Relaxed structures: BaYAgTe3

In BaYAgTe3, every Ba atom was replaced by Ca or Sr. Each began in the structure of BaYAgTe3, and the atoms and the lattice relaxed within its symmetry.

BaYAgTe3 (Cmcm), relaxed in r2SCAN+SOC:
{"group": "Cmcm", "cell": {"a": 4.531, "b": 15.105, "c": 11.5}, "sites": [["Ag", "4c", 0, 0.4691, 0.75], ["Ba", "4c", 0, 0.245, 0.25], ["Te", "4c", 0, 0.0795, 0.75], ["Te", "8f", 0, 0.3622, 0.5519], ["Y", "4a", 0, 0, 0]]}

CaYAgTe3 (Cmcm), relaxed in r2SCAN+SOC:
{"group": "Cmcm", "cell": {"a": 4.328, "b": 14.498, "c": 11.431}, "sites": [["Ag", "4c", 0, 0.4765, 0.75], ["Ca", "4c", 0, 0.2341, 0.25], ["Te", "4c", 0, 0.0992, 0.75], ["Te", "8f", 0, 0.3555, 0.5624], ["Y", "4a", 0, 0, 0]]}

SrYAgTe3 (Cmcm), relaxed in PBEsol:
{"group": "Cmcm", "cell": {"a": 4.357, "b": 14.495, "c": 11.225}, "sites": [["Ag", "4c", 0, 0.4711, 0.75], ["Sr", "4c", 0, 0.2389, 0.25], ["Te", "4c", 0, 0.0895, 0.75], ["Te", "8f", 0, 0.3556, 0.5546], ["Y", "4a", 0, 0, 0]]}

SrYAgTe3 (Cmcm), relaxed in r2SCAN+SOC:
{"group": "Cmcm", "cell": {"a": 4.433, "b": 14.774, "c": 11.45}, "sites": [["Ag", "4c", 0, 0.4726, 0.75], ["Sr", "4c", 0, 0.2399, 0.25], ["Te", "4c", 0, 0.0892, 0.75], ["Te", "8f", 0, 0.3585, 0.5567], ["Y", "4a", 0, 0, 0]]}

SrYAgTe3 (Cmcm), held on the lattice of BaYAgTe3, relaxed in r2SCAN:
{"group": "Cmcm", "cell": {"a": 4.532, "b": 15.105, "c": 11.502}, "sites": [["Ag", "4c", 0, 0.4765, 0.75], ["Sr", "4c", 0, 0.2406, 0.25], ["Te", "4c", 0, 0.0891, 0.75], ["Te", "8f", 0, 0.3621, 0.5585], ["Y", "4a", 0, 0, 0]]}

SrYAgTe3 (Cmcm), held on the lattice of BaYAgTe3, relaxed in PBEsol:
{"group": "Cmcm", "cell": {"a": 4.45, "b": 14.788, "c": 11.279}, "sites": [["Ag", "4c", 0, 0.4747, 0.75], ["Sr", "4c", 0, 0.2392, 0.25], ["Te", "4c", 0, 0.0893, 0.75], ["Te", "8f", 0, 0.3591, 0.5565], ["Y", "4a", 0, 0, 0]]}

SrYAgTe3 (Cmcm), held on the lattice of BaYAgTe3, relaxed in r2SCAN+SOC:
{"group": "Cmcm", "cell": {"a": 4.531, "b": 15.105, "c": 11.5}, "sites": [["Ag", "4c", 0, 0.4765, 0.75], ["Sr", "4c", 0, 0.2405, 0.25], ["Te", "4c", 0, 0.0892, 0.75], ["Te", "8f", 0, 0.3621, 0.5585], ["Y", "4a", 0, 0, 0]]}
